Relaxed structures: MoReSe4

Hydrostatic pressure was applied to MoReSe4. The atoms and the lattice relaxed at each pressure.

MoReSe4 (P-6m2), at 4.5 GPa, relaxed in PBE+D3(BJ) (GPAW):
{"group": "P-6m2", "cell": {"a": 3.195, "c": 12.257}, "sites": [["Mo", "1a", 0, 0, 0], ["Re", "1d", "1/3", "2/3", 0.5], ["Se", "2g", 0, 0, 0.3605], ["Se", "2h", "1/3", "2/3", 0.1383]]}
